Relaxed structures: Ga2AlB2As5

One point defect at a time was put into Ga2AlB2As5: Ga vacancy (site 1 of 2); As vacancy (next to 3 Al and 1 Ga); As vacancy (next to 4 B). The perfect cell has 30 atoms. Its lattice was held, and the atoms relaxed.

A neutral Ga vacancy (site 1 of 2) in Ga2AlB2As5 (R3m), 30-atom cell, relaxed in r2SCAN:
29
Lattice="0 6.5205 0 5.6469 3.2603 0 -1.8823 -1.0868 -15.5479" pbc="T T T"
Ga 0.001 2.172 -15.272
Ga 1.882 5.435 -15.272
As 2.136 1.233 -14.397
As 3.764 4.063 -14.394
As -0.246 4.489 -14.394
B 1.91 1.103 -12.35
B 3.765 4.316 -12.347
B -0.027 4.363 -12.347
As 0.002 0.001 -11.671
As 1.882 3.261 -11.671
As 3.765 6.52 -11.671
B 0.011 0.006 -9.595
B 1.872 3.267 -9.596
B 3.765 6.509 -9.596
As 0 2.175 -8.95
As 3.765 2.173 -8.965
As 1.884 5.433 -8.95
Ga -0.001 2.17 -6.495
Ga 3.766 2.174 -6.501
Ga 1.879 5.435 -6.495
As 1.883 1.087 -5.531
As -0.002 4.347 -5.531
As 3.763 4.345 -5.531
Al 1.774 1.024 -3.063
Al 3.87 4.283 -3.062
Al -0.003 4.47 -3.062
As 1.88 3.259 -2.172
As 3.763 6.519 -2.172
As -0.001 -0.001 -1.865

A neutral Ga vacancy (site 1 of 2) in Ga2AlB2As5 (R3m), 30-atom cell, relaxed in PBEsol:
29
Lattice="0 6.4911 0 5.6214 3.2455 0 -1.8738 -1.0818 -15.5445" pbc="T T T"
Ga 0 2.163 -15.236
Ga 1.874 5.41 -15.236
As 2.161 1.248 -14.397
As 3.747 4 -14.394
As -0.284 4.491 -14.394
B 1.903 1.099 -12.347
B -0.027 4.343 -12.345
B 3.748 4.296 -12.345
As 0.006 0.003 -11.681
As 1.87 3.249 -11.682
As 3.748 6.486 -11.682
B 0.013 0.007 -9.606
B 1.863 3.253 -9.609
B 3.749 6.478 -9.609
As 0 2.167 -8.973
As 3.747 2.163 -8.992
As 1.877 5.408 -8.973
Ga 0 2.161 -6.521
Ga 3.75 2.165 -6.532
Ga 1.871 5.41 -6.521
As 1.874 1.082 -5.525
As -0.003 4.33 -5.525
As 3.749 4.324 -5.525
Al 1.742 1.006 -3.053
Al 3.876 4.25 -3.051
Al -0.003 4.478 -3.051
As 1.871 3.244 -2.151
As 3.745 6.49 -2.151
As -0.001 -0.001 -1.755

A neutral As vacancy (next to 3 Al and 1 Ga) in Ga2AlB2As5 (R3m), 30-atom cell, relaxed in r2SCAN:
29
Lattice="0 6.5205 0 5.6469 3.2603 0 -1.8823 -1.0868 -15.5479" pbc="T T T"
Ga 0.087 2.258 -15.327
Ga 1.999 5.466 -15.327
As 2.074 1.197 -14.503
As 0.077 4.434 -14.358
As 3.879 4.37 -14.358
B 1.99 1.149 -12.384
B 0.055 4.386 -12.301
B 3.826 4.375 -12.301
As 0.055 0.032 -11.669
As 1.941 3.295 -11.665
As 3.824 6.554 -11.665
B 0.049 0.028 -9.587
B 1.91 3.264 -9.586
B 3.781 6.542 -9.586
As 0.031 2.184 -8.935
As 3.761 2.171 -8.932
As 1.907 5.455 -8.935
Ga 0.008 2.084 -6.465
Ga 3.637 2.1 -6.458
Ga 1.809 5.485 -6.465
As -0.067 4.306 -5.569
As 3.695 4.31 -5.569
As 1.789 1.033 -5.272
Al 3.913 4.014 -3.133
Al -0.214 4.642 -3.133
Al 1.273 0.735 -2.512
As 1.715 3.237 -2.212
As 3.661 6.388 -2.212
Ga 0.239 0.138 -0.081

A neutral As vacancy (next to 3 Al and 1 Ga) in Ga2AlB2As5 (R3m), 30-atom cell, relaxed in PBEsol:
29
Lattice="0 6.4911 0 5.6214 3.2455 0 -1.8738 -1.0818 -15.5445" pbc="T T T"
Ga 0.075 2.243 -15.326
Ga 1.98 5.434 -15.326
As 2.058 1.188 -14.481
As 3.851 4.327 -14.346
As 0.051 4.417 -14.346
B 1.972 1.139 -12.368
B 0.05 4.363 -12.29
B 3.804 4.353 -12.29
As 0.053 0.031 -11.667
As 1.928 3.28 -11.663
As 3.804 6.521 -11.663
B 0.047 0.027 -9.584
B 1.901 3.253 -9.584
B 3.768 6.511 -9.584
As 0.034 2.175 -8.943
As 3.749 2.165 -8.946
As 1.9 5.433 -8.943
Ga 0.025 2.068 -6.471
Ga 3.63 2.096 -6.468
Ga 1.804 5.479 -6.471
As -0.057 4.285 -5.561
As 3.682 4.299 -5.561
As 1.799 1.039 -5.24
Al 3.933 3.982 -3.123
Al -0.206 4.661 -3.123
Al 1.255 0.725 -2.527
As 1.711 3.225 -2.216
As 3.649 6.36 -2.216
Ga 0.213 0.123 -0.119

A neutral As vacancy (next to 4 B) in Ga2AlB2As5 (R3m), 30-atom cell, spin-polarized, relaxed in r2SCAN:
29
Lattice="0 6.5205 0 5.6469 3.2603 0 -1.8823 -1.0868 -15.5479" pbc="T T T"
Ga -0.004 2.196 -15.278
Ga 3.731 2.154 -15.271
Ga 1.9 5.419 -15.278
As 1.859 1.073 -14.285
As 3.776 4.335 -14.286
As -0.005 4.363 -14.286
B 2.342 1.352 -12.366
B 0.006 3.796 -12.375
B 3.29 4.628 -12.375
As 1.887 3.258 -11.651
As 3.765 6.526 -11.651
B 1.883 3.261 -9.583
B 3.766 6.521 -9.583
B 0.001 0.001 -9.398
As 0 2.142 -8.965
As 3.794 2.19 -8.964
As 1.855 5.45 -8.965
Ga -0.001 2.182 -6.509
Ga 3.764 2.173 -6.508
Ga 1.889 5.428 -6.509
As 1.878 1.084 -5.566
As 3.772 4.345 -5.55
As 0.002 4.354 -5.55
Al 1.884 1.088 -3.127
Al 3.772 4.348 -3.106
Al 0.004 4.353 -3.106
As 0.013 0.007 -2.151
As 1.886 3.254 -2.159
As 3.761 6.527 -2.159

A neutral As vacancy (next to 4 B) in Ga2AlB2As5 (R3m), 30-atom cell, spin-polarized, relaxed in PBEsol (doubtful):
29
Lattice="0 6.4911 0 5.6214 3.2455 0 -1.8738 -1.0818 -15.5445" pbc="T T T"
Ga 3.716 2.146 -15.26
Ga -0.001 2.197 -15.264
Ga 1.902 5.391 -15.264
As 1.848 1.067 -14.245
As 3.77 4.313 -14.244
As -0.001 4.354 -14.244
B 2.336 1.349 -12.348
B -0.001 3.787 -12.348
B 3.279 4.596 -12.348
As 1.873 3.244 -11.65
As 3.745 6.491 -11.65
B 1.873 3.245 -9.591
B 3.747 6.491 -9.591
B 0 0 -9.337
As -0.002 2.133 -8.995
As 3.776 2.18 -8.996
As 1.847 5.423 -8.995
Ga -0.003 2.168 -6.534
Ga 3.753 2.167 -6.535
Ga 1.876 5.404 -6.534
As 1.873 1.081 -5.591
As 0.002 4.332 -5.563
As 3.753 4.326 -5.563
Al 1.875 1.082 -3.145
Al 0.001 4.33 -3.113
Al 3.75 4.327 -3.113
As 0.013 0.007 -2.145
As 1.875 3.234 -2.15
As 3.738 6.498 -2.15
